Relaxed structures: Mo3RuN4

The amount of Mn in Mo3RuN4 was varied, by putting it in place of one Mo atom (site 4 of 4) in cells of 48 and 16 atoms. In each cell the atoms and the lattice relaxed.

Mo3RuN4 (P-6m2), relaxed in PBEsol:
{"group": "P-6m2", "cell": {"a": 2.837, "c": 22.425}, "sites": [["Mo", "1a", 0, 0, 0], ["Mo", "1b", 0, 0, 0.5], ["Mo", "2g", 0, 0, 0.2483], ["Mo", "2g", 0, 0, 0.374], ["N", "2h", "1/3", "2/3", 0.1904], ["N", "2h", "1/3", "2/3", 0.3095], ["N", "2i", "2/3", "1/3", 0.06], ["N", "2i", "2/3", "1/3", 0.4392], ["Ru", "2g", 0, 0, 0.1219]]}

Mn substituting for Mo (site 4 of 4) in Mo3RuN4 (P-6m2), 5.56% Mn, spin-polarized, relaxed in PBEsol:
{"group": "P-62m", "cell": {"a": 4.908, "c": 22.365}, "sites": [["Mn", "1b", 0, 0, 0.5], ["Mo", "1a", 0, 0, 0], ["Mo", "2c", "1/3", "2/3", 0], ["Mo", "2d", "1/3", "2/3", 0.5], ["Mo", "2e", 0, 0, 0.2495], ["Mo", "2e", 0, 0, 0.3774], ["Mo", "4h", "1/3", "2/3", 0.2489], ["Mo", "4h", "1/3", "2/3", 0.3752], ["N", "6i", 0, 0.3329, 0.1907], ["N", "6i", 0, 0.3339, 0.3096], ["N", "6i", 0, 0.6656, 0.4386], ["N", "6i", 0, 0.6665, 0.0599], ["Ru", "2e", 0, 0, 0.1232], ["Ru", "4h", "1/3", "2/3", 0.1226]]}

Mn substituting for Mo (site 4 of 4) in Mo3RuN4 (P-6m2), 5.56% Mn, spin-polarized, relaxed in r2SCAN (doubtful):
{"group": "P-62m", "cell": {"a": 4.963, "c": 22.428}, "sites": [["Mn", "1b", 0, 0, 0.5], ["Mo", "1a", 0, 0, 0], ["Mo", "2c", "1/3", "2/3", 0], ["Mo", "2d", "1/3", "2/3", 0.5], ["Mo", "2e", 0, 0, 0.2486], ["Mo", "2e", 0, 0, 0.3769], ["Mo", "4h", "1/3", "2/3", 0.248], ["Mo", "4h", "1/3", "2/3", 0.3745], ["N", "6i", 0, 0.3333, 0.1895], ["N", "6i", 0, 0.3334, 0.308], ["N", "6i", 0, 0.6633, 0.4374], ["N", "6i", 0, 0.6667, 0.0597], ["Ru", "2e", 0, 0, 0.1238], ["Ru", "4h", "1/3", "2/3", 0.1228]]}

Mn substituting for Mo (site 4 of 4) in Mo3RuN4 (P-6m2), 16.7% Mn, spin-polarized, relaxed in PBEsol:
16
Lattice="2.8287 0 0 -1.4144 2.4499 0 0 0 22.1277" pbc="T T T"
Mo 2.817 0.003 0.013
N 1.403 0.819 1.352
Ru 2.817 0.003 2.766
N -0.012 1.637 4.276
Mo 2.817 0.003 5.585
N -0.012 1.637 6.93
Mo 2.817 0.003 8.429
N 1.403 0.82 9.782
Mn 2.817 0.006 11.077
N 1.403 0.82 12.371
Mo 2.817 0.003 13.725
N -0.012 1.637 15.223
Mo 2.817 0.003 16.568
N -0.012 1.637 17.878
Ru 2.817 0.003 19.387
N 1.403 0.819 20.801
